Relaxed structures: NbTaTi2Si4

One point defect at a time was put into NbTaTi2Si4: Nb-on-Si antisite (site 2 of 2); Ti vacancy (next to 8 Si and 4 Ta); Ta vacancy. The perfect cell has 32 atoms. Its lattice was held, and the atoms relaxed.

A neutral Nb-on-Si antisite (site 2 of 2) in NbTaTi2Si4 (Pmmm), 32-atom cell, relaxed in r2SCAN (VASP):
{"group": "Fmm2", "cell": {"a": 9.028, "b": 14.266, "c": 15.001}, "sites": [["Nb", "4a", 0, 0, 0.7787], ["Nb", "8b", 0.25, 0.25, 0.397], ["Nb", "8d", 0.2483, 0, 0.4054], ["Si", "4a", 0, 0, 0.0282], ["Si", "4a", 0, 0, 0.2768], ["Si", "4a", 0, 0, 0.5172], ["Si", "8c", 0, 0.2415, 0.7769], ["Si", "8c", 0, 0.2486, 0.524], ["Si", "16e", 0.2293, 0.1219, 0.7734], ["Si", "16e", 0.2442, 0.1296, 0.5275], ["Ta", "8c", 0, 0.1245, 0.6435], ["Ta", "8c", 0, 0.1276, 0.1536], ["Ti", "8b", 0.25, 0.25, 0.1543], ["Ti", "8c", 0, 0.1267, 0.9102], ["Ti", "8c", 0, 0.1281, 0.3949], ["Ti", "8d", 0.2463, 0, 0.144]]}

A neutral Nb-on-Si antisite (site 2 of 2) in NbTaTi2Si4 (Pmmm), 32-atom cell, relaxed in PBEsol (VASP):
{"group": "Fmm2", "cell": {"a": 8.93, "b": 14.149, "c": 15.011}, "sites": [["Nb", "4a", 0, 0, 0.7781], ["Nb", "8b", 0.25, 0.25, 0.395], ["Nb", "8d", 0.249, 0, 0.4079], ["Si", "4a", 0, 0, 0.0281], ["Si", "4a", 0, 0, 0.2777], ["Si", "4a", 0, 0, 0.5172], ["Si", "8c", 0, 0.2412, 0.7769], ["Si", "8c", 0, 0.2494, 0.5237], ["Si", "16e", 0.2367, 0.119, 0.7732], ["Si", "16e", 0.2489, 0.1324, 0.5277], ["Ta", "8c", 0, 0.1244, 0.6435], ["Ta", "8c", 0, 0.1273, 0.1541], ["Ti", "8b", 0.25, 0.25, 0.1569], ["Ti", "8c", 0, 0.1259, 0.9088], ["Ti", "8c", 0, 0.1285, 0.3955], ["Ti", "8d", 0.2482, 0, 0.1413]]}

A neutral Ti vacancy (next to 8 Si and 4 Ta) in NbTaTi2Si4 (Pmmm), 32-atom cell, relaxed in r2SCAN (VASP):
{"group": "Fmmm", "cell": {"a": 9.028, "b": 14.266, "c": 15.001}, "sites": [["Nb", "8c", 0, 0.25, 0.25], ["Nb", "8i", 0, 0, 0.2408], ["Si", "16j", 0.25, 0.25, 0.1257], ["Si", "16m", 0, 0.1182, 0.3771], ["Si", "16m", 0, 0.1289, 0.1194], ["Si", "16n", 0.2206, 0, 0.373], ["Ta", "16o", 0.2427, 0.1232, 0.5], ["Ti", "4a", 0, 0, 0], ["Ti", "8h", 0, 0.2463, 0.5], ["Ti", "16k", 0.25, 0.125, 0.25]]}

A neutral Ti vacancy (next to 8 Si and 4 Ta) in NbTaTi2Si4 (Pmmm), 32-atom cell, relaxed in PBEsol (VASP):
{"group": "Fmmm", "cell": {"a": 8.93, "b": 14.149, "c": 15.011}, "sites": [["Nb", "8c", 0, 0.25, 0.25], ["Nb", "8i", 0, 0, 0.2428], ["Si", "16j", 0.25, 0.25, 0.1257], ["Si", "16m", 0, 0.117, 0.3783], ["Si", "16m", 0, 0.1279, 0.1201], ["Si", "16n", 0.2344, 0, 0.3723], ["Ta", "16o", 0.242, 0.1232, 0.5], ["Ti", "4a", 0, 0, 0], ["Ti", "8h", 0, 0.2474, 0.5], ["Ti", "16k", 0.25, 0.1254, 0.25]]}

A neutral Ta vacancy in NbTaTi2Si4 (Pmmm), 32-atom cell, relaxed in r2SCAN (VASP):
{"group": "Fmmm", "cell": {"a": 9.028, "b": 14.266, "c": 15.001}, "sites": [["Nb", "16k", 0.25, 0.1251, 0.25], ["Si", "16j", 0.25, 0.25, 0.1217], ["Si", "16m", 0, 0.1243, 0.1286], ["Si", "16m", 0, 0.1248, 0.3761], ["Si", "16n", 0.2235, 0, 0.1252], ["Ta", "4a", 0, 0, 0], ["Ta", "8h", 0, 0.245, 0], ["Ti", "8c", 0, 0.25, 0.25], ["Ti", "8i", 0, 0, 0.2536], ["Ti", "16o", 0.2381, 0.1249, 0.5]]}

A neutral Ta vacancy in NbTaTi2Si4 (Pmmm), 32-atom cell, relaxed in PBEsol (VASP):
{"group": "Fmmm", "cell": {"a": 8.93, "b": 14.149, "c": 15.011}, "sites": [["Nb", "16k", 0.25, 0.1251, 0.25], ["Si", "16j", 0.25, 0.25, 0.1217], ["Si", "16m", 0, 0.1169, 0.3766], ["Si", "16m", 0, 0.1265, 0.1264], ["Si", "16n", 0.2452, 0, 0.1239], ["Ta", "4a", 0, 0, 0], ["Ta", "8h", 0, 0.2493, 0], ["Ti", "8c", 0, 0.25, 0.25], ["Ti", "8i", 0, 0, 0.2458], ["Ti", "16o", 0.2401, 0.124, 0.5]]}
